Relaxed structures: Zr6C2N

In Zr6C2N, every N atom was replaced by B or O. Each began in the structure of Zr6C2N, and the atoms and the lattice relaxed within its symmetry.

Zr6C2N (P-31m), relaxed in optB88-vdW (VASP):
{"group": "P-31m", "cell": {"a": 5.719, "c": 5.37}, "sites": [["C", "2c", "1/3", "2/3", 0], ["N", "1a", 0, 0, 0], ["Zr", "6k", 0, 0.3313, 0.2392]]}

Zr6C2N (P-31m), relaxed in rMS-RPBEl (VASP):
{"group": "P-31m", "cell": {"a": 5.732, "c": 5.395}, "sites": [["C", "2c", "1/3", "2/3", 0], ["N", "1a", 0, 0, 0], ["Zr", "6k", 0, 0.3316, 0.2356]]}

Zr6C2N (P-31m), relaxed in r2SCAN+SOC (our DFT code):
{"group": "P-31m", "cell": {"a": 5.735, "c": 5.386}, "sites": [["C", "2c", "1/3", "2/3", 0], ["N", "1a", 0, 0, 0], ["Zr", "6k", 0, 0.3313, 0.2358]]}

Zr6C2N (P-31m), relaxed in HSE12s (our DFT code):
{"group": "P-31m", "cell": {"a": 5.717, "c": 5.377}, "sites": [["C", "2c", "1/3", "2/3", 0], ["N", "1a", 0, 0, 0], ["Zr", "6k", 0, 0.3314, 0.2327]]}

Zr6C2B (P-31m), relaxed in PBEsol (our DFT code):
{"group": "P-31m", "cell": {"a": 5.763, "c": 5.423}, "sites": [["B", "1a", 0, 0, 0], ["C", "2c", "1/3", "2/3", 0], ["Zr", "6k", 0, 0.3423, 0.2347]]}

Zr6C2B (P-31m), relaxed in optB88-vdW (VASP):
{"group": "P-31m", "cell": {"a": 5.818, "c": 5.447}, "sites": [["B", "1a", 0, 0, 0], ["C", "2c", "1/3", "2/3", 0], ["Zr", "6k", 0, 0.3421, 0.2363]]}

Zr6C2B (P-31m), relaxed in rMS-RPBEl (VASP):
{"group": "P-31m", "cell": {"a": 5.825, "c": 5.5}, "sites": [["B", "1a", 0, 0, 0], ["C", "2c", "1/3", "2/3", 0], ["Zr", "6k", 0, 0.342, 0.2326]]}

Zr6C2B (P-31m), relaxed in r2SCAN+SOC (our DFT code):
{"group": "P-31m", "cell": {"a": 5.827, "c": 5.491}, "sites": [["B", "1a", 0, 0, 0], ["C", "2c", "1/3", "2/3", 0], ["Zr", "6k", 0, 0.3421, 0.233]]}

Zr6C2B (P-31m), relaxed in HSE06 (our DFT code):
{"group": "P-31m", "cell": {"a": 5.8, "c": 5.501}, "sites": [["B", "1a", 0, 0, 0], ["C", "2c", "1/3", "2/3", 0], ["Zr", "6k", 0, 0.3417, 0.2306]]}

Zr6C2B (P-31m), relaxed in HSE12s (our DFT code):
{"group": "P-31m", "cell": {"a": 5.801, "c": 5.505}, "sites": [["B", "1a", 0, 0, 0], ["C", "2c", "1/3", "2/3", 0], ["Zr", "6k", 0, 0.3419, 0.2302]]}

Zr6C2O (P-31m), relaxed in PBEsol (our DFT code):
{"group": "P-31m", "cell": {"a": 5.667, "c": 5.294}, "sites": [["C", "2c", "1/3", "2/3", 0], ["O", "1a", 0, 0, 0], ["Zr", "6k", 0, 0.3348, 0.2427]]}

Zr6C2O (P-31m), relaxed in optB88-vdW (VASP):
{"group": "P-31m", "cell": {"a": 5.717, "c": 5.333}, "sites": [["C", "2c", "1/3", "2/3", 0], ["O", "1a", 0, 0, 0], ["Zr", "6k", 0, 0.3352, 0.2452]]}

Zr6C2O (P-31m), relaxed in r2SCAN+SOC (our DFT code):
{"group": "P-31m", "cell": {"a": 5.729, "c": 5.342}, "sites": [["C", "2c", "1/3", "2/3", 0], ["O", "1a", 0, 0, 0], ["Zr", "6k", 0, 0.3351, 0.2424]]}

Zr6C2O (P-31m), relaxed in HSE06 (our DFT code):
{"group": "P-31m", "cell": {"a": 5.725, "c": 5.317}, "sites": [["C", "2c", "1/3", "2/3", 0], ["O", "1a", 0, 0, 0], ["Zr", "6k", 0, 0.3354, 0.2389]]}

Zr6C2O (P-31m), relaxed in HSE12s (our DFT code):
{"group": "P-31m", "cell": {"a": 5.721, "c": 5.319}, "sites": [["C", "2c", "1/3", "2/3", 0], ["O", "1a", 0, 0, 0], ["Zr", "6k", 0, 0.3353, 0.2386]]}

Zr6C2B (P-31m), held on the lattice of Zr6C2N, relaxed in r2SCAN (our DFT code):
{"group": "P-31m", "cell": {"a": 5.734, "c": 5.387}, "sites": [["B", "1a", 0, 0, 0], ["C", "2c", "1/3", "2/3", 0], ["Zr", "6k", 0, 0.342, 0.2382]]}

Zr6C2B (P-31m), held on the lattice of Zr6C2N, relaxed in PBEsol (our DFT code):
{"group": "P-31m", "cell": {"a": 5.668, "c": 5.34}, "sites": [["B", "1a", 0, 0, 0], ["C", "2c", "1/3", "2/3", 0], ["Zr", "6k", 0, 0.3421, 0.24]]}

Zr6C2B (P-31m), held on the lattice of Zr6C2N, relaxed in optB88-vdW (VASP):
{"group": "P-31m", "cell": {"a": 5.719, "c": 5.37}, "sites": [["B", "1a", 0, 0, 0], ["C", "2c", "1/3", "2/3", 0], ["Zr", "6k", 0, 0.3419, 0.2413]]}

Zr6C2B (P-31m), held on the lattice of Zr6C2N, relaxed in r2SCAN+SOC (our DFT code):
{"group": "P-31m", "cell": {"a": 5.735, "c": 5.386}, "sites": [["B", "1a", 0, 0, 0], ["C", "2c", "1/3", "2/3", 0], ["Zr", "6k", 0, 0.342, 0.2382]]}

Zr6C2B (P-31m), held on the lattice of Zr6C2N, relaxed in HSE06 (our DFT code):
{"group": "P-31m", "cell": {"a": 5.717, "c": 5.376}, "sites": [["B", "1a", 0, 0, 0], ["C", "2c", "1/3", "2/3", 0], ["Zr", "6k", 0, 0.3418, 0.2361]]}

Zr6C2B (P-31m), held on the lattice of Zr6C2N, relaxed in HSE12s (our DFT code):
{"group": "P-31m", "cell": {"a": 5.717, "c": 5.377}, "sites": [["B", "1a", 0, 0, 0], ["C", "2c", "1/3", "2/3", 0], ["Zr", "6k", 0, 0.342, 0.2358]]}
